Relaxed structures: ZnSnAs2

In ZnSnAs2, one Zn atom in 8 was replaced by Mg or Pd. All runs used one cell of 32 atoms, in which the atoms and the lattice relaxed.

Mg substituting for Zn in ZnSnAs2 (I-42d), 1 in 8, relaxed in r2SCAN:
{"group": "I-4", "cell": {"a": 8.336, "c": 23.56}, "sites": [["As", "8g", 0.0107, 0.2373, 0.563], ["As", "8g", 0.011, 0.747, 0.8156], ["As", "8g", 0.0116, 0.7386, 0.3122], ["As", "8g", 0.0117, 0.2412, 0.0611], ["Mg", "2d", 0, 0.5, 0.75], ["Sn", "4e", 0, 0, 0.2494], ["Sn", "4f", 0, 0.5, 0.5018], ["Sn", "8g", 0.2473, 0.7474, 0.1242], ["Zn", "2a", 0, 0, 0], ["Zn", "2b", 0, 0, 0.5], ["Zn", "2c", 0, 0.5, 0.25], ["Zn", "8g", 0.2473, 0.748, 0.376]]}

Mg substituting for Zn in ZnSnAs2 (I-42d), 1 in 8, relaxed in PBEsol:
{"group": "I-4", "cell": {"a": 8.314, "c": 23.47}, "sites": [["As", "8g", 0.0119, 0.2359, 0.5631], ["As", "8g", 0.0125, 0.7467, 0.8161], ["As", "8g", 0.0127, 0.7374, 0.3121], ["As", "8g", 0.0128, 0.2403, 0.0609], ["Mg", "2d", 0, 0.5, 0.75], ["Sn", "4e", 0, 0, 0.2493], ["Sn", "4f", 0, 0.5, 0.502], ["Sn", "8g", 0.2472, 0.7472, 0.1241], ["Zn", "2a", 0, 0, 0], ["Zn", "2b", 0, 0, 0.5], ["Zn", "2c", 0, 0.5, 0.25], ["Zn", "8g", 0.2465, 0.7477, 0.3761]]}

Mg substituting for Zn in ZnSnAs2 (I-42d), 1 in 8, relaxed in r2SCAN+rVV10:
{"group": "I-4", "cell": {"a": 8.301, "c": 23.462}, "sites": [["As", "8g", 0.011, 0.2369, 0.5631], ["As", "8g", 0.0113, 0.7468, 0.8157], ["As", "8g", 0.012, 0.7382, 0.3121], ["As", "8g", 0.0121, 0.241, 0.061], ["Mg", "2d", 0, 0.5, 0.75], ["Sn", "4e", 0, 0, 0.2494], ["Sn", "4f", 0, 0.5, 0.5019], ["Sn", "8g", 0.2472, 0.7473, 0.1242], ["Zn", "2a", 0, 0, 0], ["Zn", "2b", 0, 0, 0.5], ["Zn", "2c", 0, 0.5, 0.25], ["Zn", "8g", 0.2471, 0.7479, 0.376]]}

Mg substituting for Zn in ZnSnAs2 (I-42d), 1 in 8, relaxed in HSE06:
{"group": "I-4", "cell": {"a": 8.356, "c": 23.637}, "sites": [["As", "8g", 0.0091, 0.2392, 0.563], ["As", "8g", 0.0093, 0.7478, 0.8153], ["As", "8g", 0.0098, 0.7403, 0.3122], ["As", "8g", 0.01, 0.2425, 0.0613], ["Mg", "2d", 0, 0.5, 0.75], ["Sn", "4e", 0, 0, 0.2494], ["Sn", "4f", 0, 0.5, 0.5015], ["Sn", "8g", 0.2476, 0.7477, 0.1243], ["Zn", "2a", 0, 0, 0], ["Zn", "2b", 0, 0, 0.5], ["Zn", "2c", 0, 0.5, 0.25], ["Zn", "8g", 0.2476, 0.7483, 0.3758]]}

Pd substituting for Zn in ZnSnAs2 (I-42d), 1 in 8, relaxed in r2SCAN:
{"group": "I-4", "cell": {"a": 8.289, "c": 23.57}, "sites": [["As", "8g", 0.0103, 0.7385, 0.3123], ["As", "8g", 0.0108, 0.2378, 0.5629], ["As", "8g", 0.0121, 0.2386, 0.0624], ["As", "8g", 0.0152, 0.7343, 0.8118], ["Pd", "2d", 0, 0.5, 0.75], ["Sn", "4e", 0, 0, 0.2496], ["Sn", "4f", 0, 0.5, 0.5004], ["Sn", "8g", 0.2476, 0.2495, 0.8745], ["Zn", "2a", 0, 0, 0], ["Zn", "2b", 0, 0, 0.5], ["Zn", "2c", 0, 0.5, 0.25], ["Zn", "8g", 0.2476, 0.7504, 0.3752]]}

Pd substituting for Zn in ZnSnAs2 (I-42d), 1 in 8, relaxed in PBEsol:
{"group": "I-4", "cell": {"a": 8.253, "c": 23.495}, "sites": [["As", "8g", 0.0112, 0.7375, 0.3122], ["As", "8g", 0.0119, 0.2365, 0.5629], ["As", "8g", 0.0131, 0.2374, 0.0624], ["As", "8g", 0.0172, 0.7321, 0.8117], ["Pd", "2d", 0, 0.5, 0.75], ["Sn", "4e", 0, 0, 0.2493], ["Sn", "4f", 0, 0.5, 0.5005], ["Sn", "8g", 0.247, 0.2495, 0.8744], ["Zn", "2a", 0, 0, 0], ["Zn", "2b", 0, 0, 0.5], ["Zn", "2c", 0, 0.5, 0.25], ["Zn", "8g", 0.2471, 0.7502, 0.3753]]}

Pd substituting for Zn in ZnSnAs2 (I-42d), 1 in 8, relaxed in r2SCAN+rVV10:
{"group": "I-4", "cell": {"a": 8.251, "c": 23.479}, "sites": [["As", "8g", 0.0105, 0.7382, 0.3123], ["As", "8g", 0.011, 0.2374, 0.5629], ["As", "8g", 0.0124, 0.2383, 0.0623], ["As", "8g", 0.0157, 0.7342, 0.8118], ["Pd", "2d", 0, 0.5, 0.75], ["Sn", "4e", 0, 0, 0.2497], ["Sn", "4f", 0, 0.5, 0.5005], ["Sn", "8g", 0.2475, 0.2495, 0.8745], ["Zn", "2a", 0, 0, 0], ["Zn", "2b", 0, 0, 0.5], ["Zn", "2c", 0, 0.5, 0.25], ["Zn", "8g", 0.2474, 0.7503, 0.3752]]}

Pd substituting for Zn in ZnSnAs2 (I-42d), 1 in 8, relaxed in HSE06:
{"group": "I-4", "cell": {"a": 8.303, "c": 23.651}, "sites": [["As", "8g", 0.0086, 0.7408, 0.3123], ["As", "8g", 0.0094, 0.2397, 0.5625], ["As", "8g", 0.0102, 0.2399, 0.0623], ["As", "8g", 0.0131, 0.7331, 0.8121], ["Pd", "2d", 0, 0.5, 0.75], ["Sn", "4e", 0, 0, 0.2491], ["Sn", "4f", 0, 0.5, 0.5002], ["Sn", "8g", 0.2473, 0.2499, 0.8747], ["Zn", "2a", 0, 0, 0], ["Zn", "2b", 0, 0, 0.5], ["Zn", "2c", 0, 0.5, 0.25], ["Zn", "8g", 0.2479, 0.7501, 0.3753]]}
